Relaxed structures: AgSnCl3

In AgSnCl3, every Ag atom was replaced by Li, Na or Cu. Each began in the structure of AgSnCl3, and the atoms and the lattice relaxed within its symmetry.

LiSnCl3 (P1), relaxed in PBEsol (VASP):
5
Lattice="4.1679 -0.0357 -0.2288 0.0444 5.4212 -0.0873 0.3639 1.4419 6.0273" pbc="T T T"
Li 3.994 5.327 -0.245
Cl 3.997 2.868 0.181
Cl 1.974 5.645 0.984
Sn 2.001 2.584 2.156
Cl 4.168 1.414 3.54

CuSnCl3 (Pm), relaxed in r2SCAN (GPAW):
{"group": "Pm", "cell": {"a": 5.804, "b": 4.085, "c": 5.89, "beta": 101.18}, "sites": [["Cl", "1a", 0.0474, 0, 0.8435], ["Cl", "1b", 0.0739, 0.5, 0.3797], ["Cl", "1b", 0.5378, 0.5, 0.9171], ["Cu", "1b", 0.9439, 0.5, 0.9832], ["Sn", "1a", 0.3711, 0, 0.5943]]}

NaSnCl3 (P1), held on the lattice of AgSnCl3, relaxed in PBEsol (VASP):
5
Lattice="4.2324 -0.0476 -0.0313 0.0308 5.6267 0.0321 0.6561 1.6207 6.3458" pbc="T T T"
Na 4.212 5.575 0.046
Cl 4.226 2.791 0.311
Cl 2.092 5.753 1.667
Sn 1.982 2.656 2.24
Cl 4.194 1.859 3.851
